Relaxed structures: MgGeN2

Films of MgGeN2 with (10-10) faces were cut to different thicknesses. Each has the bulk's composition, and bare surfaces. Indices refer to the conventional cell of the ordered crystal (R-3m). The in-plane lattice was held at the bulk's, and all atoms relaxed.

The (10-10) surface of MgGeN2 (R-3m), 3.4 Å film, relaxed in PBEsol:
16
Lattice="2.9643 0 0 0 14.921 0 0 0 15.5671" pbc="T T F"
N 1.482 1.26 6.135
Mg 1.482 11.822 6.55
N 0 13.24 6.52
Ge 1.482 5.292 6.604
Ge 1.482 14.566 6.984
Mg 0 2.126 7.319
N 1.482 9.915 7.275
N 0 6.176 7.593
N 1.482 3.771 7.974
Mg 1.482 7.821 8.248
N 0 0.032 8.292
Ge 0 10.303 8.583
Ge 0 4.656 8.963
N 1.482 11.628 9.047
Mg 0 13.046 9.017
N 0 8.687 9.432

The (10-10) surface of MgGeN2 (R-3m), 4.3 Å film, relaxed in PBEsol:
20
Lattice="2.9643 0 0 0 14.921 0 0 0 16.4228" pbc="T T F"
N 1.482 0.348 6.237
Ge 1.482 5.349 6.308
Mg 1.482 13.116 6.429
Mg 0 1.946 6.602
N 1.482 11.042 6.805
N 1.482 3.583 7.027
N 0 5.947 7.62
N 0 13.588 7.785
Ge 0 10.796 7.912
Ge 1.482 0 8.211
Mg 1.482 7.46 8.211
Ge 0 4.125 8.51
N 0 1.333 8.638
N 0 8.974 8.803
N 1.482 11.338 9.396
N 1.482 3.879 9.618
Mg 0 12.975 9.821
Mg 1.482 1.805 9.993
Ge 1.482 9.572 10.115
N 1.482 14.573 10.186

The (10-10) surface of MgGeN2 (R-3m), 5.1 Å film, relaxed in PBEsol:
24
Lattice="2.9643 0 0 0 14.921 0 0 0 17.2785" pbc="T T F"
N 0 5.864 4.814
Ge 1.482 4.798 5.118
Mg 1.482 7.394 5.77
N 0 8.566 6.433
N 1.482 3.724 6.545
Ge 0 10.226 6.919
N 1.482 11.155 7.346
Mg 0 2.309 7.386
N 1.482 6.213 7.726
Ge 0 4.934 7.836
N 1.482 1.204 8.151
Mg 0 7.561 8.294
Mg 1.482 12.333 8.984
N 0 3.769 9.128
Ge 1.482 0.039 9.443
N 0 13.681 9.553
Mg 1.482 2.664 9.892
N 0 8.739 9.932
Ge 1.482 9.668 10.359
N 0 1.249 10.733
N 1.482 11.328 10.845
Mg 0 12.501 11.508
Ge 0 0.176 12.16
N 1.482 14.031 12.464
